Computed properties of Rb4KNaAu2O2 (P4/mmm)

Rb4KNaAu2O2 was modelled from K3AuO (Pm-3m) by replacing 66.7% of the K by Rb in an ordered pattern, then making a 1 + 1 superlattice of K and Na (001) planes.

VASP relaxed the cell in PBEsol, with PBE PAW potentials (O, Na_pv, K_sv, Rb_sv, Au), a 520 eV cutoff, Gaussian smearing of 0.02 eV. That geometry also served for the hybrid HSE06@PBE (GPAW) and SCAN (GPAW). A copy was also relaxed with the machine-learned potential SevenNet-l3i5.

Computing times, on virtual CPUs of a shared server
Method | k-points | One run
PBEsol (VASP) | 5×5×3 | not given
SCAN (GPAW) | 5×5×3 | 5.3 min on 6 CPUs
HSE06@PBE (GPAW) | 3×3×2 | 2.5 min on 4 CPUs
SevenNet-l3i5 | n/a | under 1 s on 1 CPU
One run is the wall time to compute the 10-atom cell from scratch, at fixed geometry with those k-points, plus any analysis of its bands, orbitals and charges, which differs between methods.

The HSE06@PBE k-mesh misses a band edge, which was reached by a step of 0.48 eV along the PBEsol bands.

The crystal is tetragonal (P4/mmm). Its primitive cell in fractional coordinates:
a, b, c = 5.552, 5.552, 9.601 Å; α, β, γ = 90°, 90°, 90°
O 0.5 0.5 0.2314
O 0.5 0.5 0.7686
Rb 0 0.5 0.2362
Rb 0 0.5 0.7638
Rb 0.5 0 0.2362
Rb 0.5 0 0.7638
Na 0.5 0.5 0
K 0.5 0.5 0.5
Au 0 0 0
Au 0 0 0.5

Band gap (eV): PBEsol gives 0.34, HSE06@PBE gives 1.72, SCAN gives 0.53
Formation energy (eV/atom): PBEsol gives −0.670, SevenNet-l3i5 gives −0.741
Volume per atom (Å³): PBEsol gives 29.59, SevenNet-l3i5 gives 31.58
Bulk modulus (GPa): PBEsol gives 20, SevenNet-l3i5 gives 16
Harmonic-mean electron mass (m_e): PBEsol gives 0.329
Harmonic-mean hole mass (m_e): PBEsol gives 1.45
Shear modulus (GPa): PBEsol gives 12, SevenNet-l3i5 gives 10

In PBEsol the gap is indirect; the valence edge is mainly O p; the conduction edge is mainly Au p and Rb s.

At 0 K, PBEsol finds no imaginary vibration at the zone centre.